Relaxed structures: In3NP2

Films of In3NP2 with (11-20) faces were cut to different thicknesses. Each has the bulk's composition, and bare surfaces. Indices refer to the conventional cell of the ordered crystal (P3m1). On the cubic axes of the simpler crystal in which N and P aren't told apart, (11-20) is of the type {110}. The in-plane lattice was held at the bulk's, and all atoms relaxed.

The (11-20) surface of In3NP2 (P3m1), 3.9 Å film, relaxed in r2SCAN:
12
Lattice="9.78 0 0 0 6.8662 0 0 0 14.9705" pbc="T T F"
P 8.902 1.479 6.049
P 5.565 5.731 6.135
In 6.643 0.964 7.036
N 2.263 3.637 7.108
In 3.303 5.423 7.188
In 0.221 3.365 7.298
In 0.221 6.798 7.673
In 3.303 1.989 7.782
N 2.263 0.204 7.862
In 6.643 4.397 7.935
P 5.565 2.298 8.836
P 8.902 4.912 8.922

The (11-20) surface of In3NP2 (P3m1), 3.9 Å film, relaxed in PBEsol:
12
Lattice="9.768 0 0 0 6.8257 0 0 0 14.9705" pbc="T T F"
P 8.886 1.465 6.048
P 5.552 5.716 6.124
In 6.638 0.965 7.062
N 2.261 3.605 7.078
In 3.304 5.385 7.194
In 0.222 3.341 7.301
In 0.222 6.754 7.67
In 3.304 1.972 7.776
N 2.261 0.192 7.892
In 6.638 4.378 7.909
P 5.552 2.303 8.847
P 8.886 4.878 8.922

The (11-20) surface of In3NP2 (P3m1), 5.9 Å film, relaxed in r2SCAN:
18
Lattice="9.78 0 0 0 6.8662 0 0 0 16.9409" pbc="T T F"
P 9.179 1.069 6.117
P 5.534 5.655 6.129
In 6.711 0.943 6.661
In 0.292 3.318 6.729
N 2.339 3.631 6.816
In 3.136 5.573 6.922
N 2.369 0.14 8.47
In 0.168 0.194 8.47
In 3.013 2.333 8.47
P 5.587 2.346 8.47
In 6.306 4.785 8.47
P 8.861 4.754 8.47
In 3.136 5.573 10.018
N 2.339 3.631 10.125
In 0.292 3.318 10.212
In 6.711 0.943 10.28
P 9.179 1.069 10.824
P 5.534 5.655 10.812

The (11-20) surface of In3NP2 (P3m1), 5.9 Å film, relaxed in PBEsol:
18
Lattice="9.768 0 0 0 6.8257 0 0 0 16.9409" pbc="T T F"
P 9.169 1.05 6.121
P 5.529 5.618 6.129
In 6.708 0.936 6.684
In 0.288 3.293 6.75
N 2.338 3.602 6.803
In 3.138 5.54 6.934
N 2.367 0.147 8.47
In 0.168 0.203 8.47
In 3.007 2.324 8.47
P 5.575 2.344 8.47
P 8.84 4.734 8.47
In 6.29 4.777 8.47
In 3.138 5.54 10.007
N 2.338 3.602 10.138
In 0.288 3.293 10.191
In 6.708 0.936 10.257
P 9.169 1.05 10.819
P 5.529 5.618 10.812

The (11-20) surface of In3NP2 (P3m1), 7.9 Å film, relaxed in r2SCAN:
24
Lattice="9.78 0 0 0 6.8662 0 0 0 18.9114" pbc="T T F"
P 9.16 1.093 6.022
P 5.536 5.64 6.076
In 6.717 0.899 6.716
In 0.301 3.275 6.808
N 2.335 3.643 6.991
In 3.226 5.55 7.113
In 0.201 0.143 8.289
In 6.43 4.674 8.279
N 2.376 0.103 8.523
In 2.993 2.291 8.494
P 5.561 2.306 8.459
P 8.955 4.712 8.512
P 8.955 1.279 10.4
N 2.376 3.537 10.389
In 2.993 5.725 10.417
P 5.561 5.74 10.452
In 6.43 1.241 10.633
In 0.201 3.577 10.622
In 3.226 2.117 11.798
N 2.335 0.21 11.92
In 0.301 6.708 12.103
In 6.717 4.332 12.195
P 5.536 2.207 12.835
P 9.16 4.526 12.889

The (11-20) surface of In3NP2 (P3m1), 7.9 Å film, relaxed in PBEsol:
24
Lattice="9.768 0 0 0 6.8257 0 0 0 18.9114" pbc="T T F"
P 9.144 1.078 6.028
P 5.533 5.603 6.081
In 6.714 0.891 6.748
In 0.297 3.248 6.838
N 2.336 3.613 6.983
In 3.233 5.514 7.131
In 0.201 0.145 8.288
In 6.422 4.658 8.284
N 2.372 0.107 8.527
In 2.987 2.281 8.503
P 5.548 2.302 8.469
P 8.938 4.687 8.528
P 8.938 1.274 10.384
N 2.372 3.52 10.384
In 2.987 5.694 10.408
P 5.548 5.715 10.443
In 6.422 1.245 10.627
In 0.201 3.558 10.623
In 3.233 2.101 11.78
N 2.336 0.2 11.929
In 0.297 6.661 12.074
In 6.714 4.304 12.164
P 5.533 2.191 12.83
P 9.144 4.491 12.884
